Relaxed structures: CuFeSe2

One point defect at a time was put into CuFeSe2: Cu vacancy (6-fold site); Ar interstitial. The perfect cell has 32 atoms. Its lattice was held, and the atoms relaxed.

CuFeSe2 (P-42m), spin-polarized, relaxed in PBEsol:
{"group": "P-42m", "cell": {"a": 5.347, "c": 5.324}, "sites": [["Cu", "1a", 0, 0, 0], ["Cu", "1c", 0, 0, 0.5], ["Fe", "2e", 0, 0.5, 0], ["Se", "4n", 0.2687, 0.2687, 0.7403]]}

A neutral Cu vacancy (6-fold site) in CuFeSe2 (P-42m), 32-atom cell, spin-polarized, relaxed in PBEsol:
{"group": "I-4", "cell": {"a": 7.562, "c": 21.298}, "sites": [["Cu", "2b", 0, 0, 0.5], ["Cu", "4e", 0, 0, 0.1249], ["Cu", "4e", 0, 0, 0.2502], ["Cu", "4e", 0, 0, 0.3748], ["Fe", "8g", 0.2476, 0.7504, 0.1247], ["Fe", "8g", 0.2477, 0.2495, 0.1246], ["Se", "8g", 0, 0.7311, 0.8099], ["Se", "8g", 0.0001, 0.7386, 0.0614], ["Se", "8g", 0.0002, 0.7316, 0.5604], ["Se", "8g", 0.0002, 0.7314, 0.3102]]}

A neutral Cu vacancy (6-fold site) in CuFeSe2 (P-42m), 32-atom cell, spin-polarized, relaxed in r2SCAN:
{"group": "I-4", "cell": {"a": 7.82, "c": 21.803}, "sites": [["Cu", "2b", 0, 0, 0.5], ["Cu", "4e", 0, 0, 0.1246], ["Cu", "4e", 0, 0, 0.2496], ["Cu", "4e", 0, 0, 0.3743], ["Fe", "8g", 0.2469, 0.7495, 0.125], ["Fe", "8g", 0.2471, 0.2504, 0.1248], ["Se", "8g", 0.0001, 0.7395, 0.8111], ["Se", "8g", 0.0001, 0.7453, 0.0629], ["Se", "8g", 0.0002, 0.741, 0.5619], ["Se", "8g", 0.0002, 0.7405, 0.3107]]}

A neutral Ar interstitial in CuFeSe2 (P-42m), 32-atom cell, spin-polarized, relaxed in PBEsol:
33
Lattice="-5.3471 5.3471 0 -5.3471 -5.3471 0 5.3471 0 10.649" pbc="T T T"
Cu -5.511 0.169 0.038
Cu -0.161 0.168 0.106
Fe -5.401 -2.438 0.296
Fe -2.903 0.066 0.296
Se -3.941 -3.812 1.458
Se -1.533 -1.401 1.454
Se -6.982 -1.189 1.492
Se -4.154 1.643 1.493
Cu 0.019 -0.017 2.623
Cu -5.363 0.022 2.674
Se -3.863 -1.486 3.744
Se -1.425 1.419 3.808
Se -3.907 3.901 3.83
Se -6.781 1.43 4
Fe -5.282 -2.706 5.132
Fe -2.645 -0.069 5.135
Cu -5.277 -0.075 5.226
Cu -0.005 -0.001 5.199
Fe -5.295 2.691 5.266
Fe -2.696 5.29 5.263
Se -3.666 1.512 6.389
Se -1.521 3.657 6.382
Se -1.381 -1.373 6.662
Se 1.367 1.378 6.659
Cu -3.889 -1.464 6.918
Ar -0.955 -4.41 7.711
Cu -0.099 0.096 8.07
Se -1.566 1.57 9.233
Se -4.131 -1.212 9.278
Se 1.315 -1.306 9.384
Se -1.803 -3.533 10.12
Fe -2.808 0.165 10.614
Fe -0.16 2.813 10.613
